Relaxed structures: Ba2HfTaO6

In Ba2HfTaO6, one Ba atom in 8 was replaced by K, Rb or Cs. All runs used one cell of 40 atoms, in which the atoms and the lattice relaxed.

Ba2HfTaO6 (Fm-3m), relaxed in PBEsol:
{"group": "Fm-3m", "cell": {"a": 8.225}, "sites": [["Ba", "8c", 0.25, 0.25, 0.25], ["Hf", "4a", 0, 0, 0], ["O", "24e", 0, 0, 0.2542], ["Ta", "4b", 0, 0, 0.5]]}

Ba2HfTaO6 (Fm-3m), relaxed in r2SCAN+SOC:
{"group": "Fm-3m", "cell": {"a": 8.265}, "sites": [["Ba", "8c", 0.25, 0.25, 0.25], ["Hf", "4a", 0, 0, 0], ["O", "24e", 0, 0, 0.2542], ["Ta", "4b", 0, 0, 0.5]]}

Ba2HfTaO6 (Fm-3m), relaxed in HSE06:
{"group": "Fm-3m", "cell": {"a": 8.254}, "sites": [["Ba", "8c", 0.25, 0.25, 0.25], ["Hf", "4a", 0, 0, 0], ["O", "24e", 0, 0, 0.2546], ["Ta", "4b", 0, 0, 0.5]]}

K substituting for Ba in Ba2HfTaO6 (Fm-3m), 1 in 8, relaxed in r2SCAN:
{"group": "P-43m", "cell": {"a": 8.247}, "sites": [["Ba", "1b", 0.5, 0.5, 0.5], ["Ba", "3c", 0, 0.5, 0.5], ["Ba", "3d", 0, 0, 0.5], ["Hf", "4e", 0.2485, 0.2485, 0.7515], ["K", "1a", 0, 0, 0], ["O", "12i", 0.005, 0.2524, 0.2524], ["O", "12i", 0.2503, 0.2503, 0.4957], ["Ta", "4e", 0.249, 0.249, 0.249]]}

K substituting for Ba in Ba2HfTaO6 (Fm-3m), 1 in 8, relaxed in PBEsol:
{"group": "P-43m", "cell": {"a": 8.21}, "sites": [["Ba", "1b", 0.5, 0.5, 0.5], ["Ba", "3c", 0, 0.5, 0.5], ["Ba", "3d", 0, 0, 0.5], ["Hf", "4e", 0.2486, 0.2486, 0.7514], ["K", "1a", 0, 0, 0], ["O", "12i", 0.0049, 0.2528, 0.2528], ["O", "12i", 0.2504, 0.2504, 0.4959], ["Ta", "4e", 0.2492, 0.2492, 0.2492]]}

K substituting for Ba in Ba2HfTaO6 (Fm-3m), 1 in 8, relaxed in r2SCAN+SOC:
{"group": "P-43m", "cell": {"a": 8.246}, "sites": [["Ba", "1b", 0.5, 0.5, 0.5], ["Ba", "3c", 0, 0.5, 0.5], ["Ba", "3d", 0, 0, 0.5], ["Hf", "4e", 0.2484, 0.2484, 0.7516], ["K", "1a", 0, 0, 0], ["O", "12i", 0.005, 0.2525, 0.2525], ["O", "12i", 0.2502, 0.2502, 0.4958], ["Ta", "4e", 0.249, 0.249, 0.249]]}

K substituting for Ba in Ba2HfTaO6 (Fm-3m), 1 in 8, relaxed in HSE06:
{"group": "P-43m", "cell": {"a": 8.236}, "sites": [["Ba", "1b", 0.5, 0.5, 0.5], ["Ba", "3c", 0, 0.5, 0.5], ["Ba", "3d", 0, 0, 0.5], ["Hf", "4e", 0.2485, 0.2485, 0.7515], ["K", "1a", 0, 0, 0], ["O", "12i", 0.0054, 0.2527, 0.2527], ["O", "12i", 0.2504, 0.2504, 0.4954], ["Ta", "4e", 0.2491, 0.2491, 0.2491]]}

Rb substituting for Ba in Ba2HfTaO6 (Fm-3m), 1 in 8, relaxed in r2SCAN:
{"group": "P-43m", "cell": {"a": 8.256}, "sites": [["Ba", "1b", 0.5, 0.5, 0.5], ["Ba", "3c", 0, 0.5, 0.5], ["Ba", "3d", 0, 0, 0.5], ["Hf", "4e", 0.2489, 0.2489, 0.7511], ["O", "12i", 0.0052, 0.2538, 0.2538], ["O", "12i", 0.2507, 0.2507, 0.4958], ["Rb", "1a", 0, 0, 0], ["Ta", "4e", 0.2495, 0.2495, 0.2495]]}

Rb substituting for Ba in Ba2HfTaO6 (Fm-3m), 1 in 8, relaxed in PBEsol:
{"group": "P-43m", "cell": {"a": 8.217}, "sites": [["Ba", "1b", 0.5, 0.5, 0.5], ["Ba", "3c", 0, 0.5, 0.5], ["Ba", "3d", 0, 0, 0.5], ["Hf", "4e", 0.249, 0.249, 0.751], ["O", "12i", 0.0051, 0.254, 0.254], ["O", "12i", 0.2508, 0.2508, 0.496], ["Rb", "1a", 0, 0, 0], ["Ta", "4e", 0.2497, 0.2497, 0.2497]]}

Rb substituting for Ba in Ba2HfTaO6 (Fm-3m), 1 in 8, relaxed in r2SCAN+SOC:
{"group": "P-43m", "cell": {"a": 8.254}, "sites": [["Ba", "1b", 0.5, 0.5, 0.5], ["Ba", "3c", 0, 0.5, 0.5], ["Ba", "3d", 0, 0, 0.5], ["Hf", "4e", 0.2488, 0.2488, 0.7512], ["O", "12i", 0.0051, 0.2538, 0.2538], ["O", "12i", 0.2507, 0.2507, 0.4959], ["Rb", "1a", 0, 0, 0], ["Ta", "4e", 0.2495, 0.2495, 0.2495]]}

Rb substituting for Ba in Ba2HfTaO6 (Fm-3m), 1 in 8, relaxed in HSE06:
{"group": "P-43m", "cell": {"a": 8.244}, "sites": [["Ba", "1b", 0.5, 0.5, 0.5], ["Ba", "3c", 0, 0.5, 0.5], ["Ba", "3d", 0, 0, 0.5], ["Hf", "4e", 0.2489, 0.2489, 0.7511], ["O", "12i", 0.0055, 0.254, 0.254], ["O", "12i", 0.2508, 0.2508, 0.4955], ["Rb", "1a", 0, 0, 0], ["Ta", "4e", 0.2496, 0.2496, 0.2496]]}

Cs substituting for Ba in Ba2HfTaO6 (Fm-3m), 1 in 8, relaxed in r2SCAN:
{"group": "P-43m", "cell": {"a": 8.272}, "sites": [["Ba", "1b", 0.5, 0.5, 0.5], ["Ba", "3c", 0, 0.5, 0.5], ["Ba", "3d", 0, 0, 0.5], ["Cs", "1a", 0, 0, 0], ["Hf", "4e", 0.2495, 0.2495, 0.7505], ["O", "12i", 0.0056, 0.2563, 0.2563], ["O", "12i", 0.2514, 0.2514, 0.496], ["Ta", "4e", 0.2505, 0.2505, 0.2505]]}

Cs substituting for Ba in Ba2HfTaO6 (Fm-3m), 1 in 8, relaxed in PBEsol:
{"group": "P-43m", "cell": {"a": 8.231}, "sites": [["Ba", "1b", 0.5, 0.5, 0.5], ["Ba", "3c", 0, 0.5, 0.5], ["Ba", "3d", 0, 0, 0.5], ["Cs", "1a", 0, 0, 0], ["Hf", "4e", 0.2495, 0.2495, 0.7505], ["O", "12i", 0.0054, 0.2564, 0.2564], ["O", "12i", 0.2515, 0.2515, 0.4962], ["Ta", "4e", 0.2506, 0.2506, 0.2506]]}

Cs substituting for Ba in Ba2HfTaO6 (Fm-3m), 1 in 8, relaxed in r2SCAN+SOC:
{"group": "P-43m", "cell": {"a": 8.27}, "sites": [["Ba", "1b", 0.5, 0.5, 0.5], ["Ba", "3c", 0, 0.5, 0.5], ["Ba", "3d", 0, 0, 0.5], ["Cs", "1a", 0, 0, 0], ["Hf", "4e", 0.2495, 0.2495, 0.7505], ["O", "12i", 0.0055, 0.2564, 0.2564], ["O", "12i", 0.2514, 0.2514, 0.4961], ["Ta", "4e", 0.2505, 0.2505, 0.2505]]}

Cs substituting for Ba in Ba2HfTaO6 (Fm-3m), 1 in 8, relaxed in HSE06:
{"group": "P-43m", "cell": {"a": 8.259}, "sites": [["Ba", "1b", 0.5, 0.5, 0.5], ["Ba", "3c", 0, 0.5, 0.5], ["Ba", "3d", 0, 0, 0.5], ["Cs", "1a", 0, 0, 0], ["Hf", "4e", 0.2495, 0.2495, 0.7505], ["O", "12i", 0.0059, 0.2564, 0.2564], ["O", "12i", 0.2515, 0.2515, 0.4957], ["Ta", "4e", 0.2506, 0.2506, 0.2506]]}
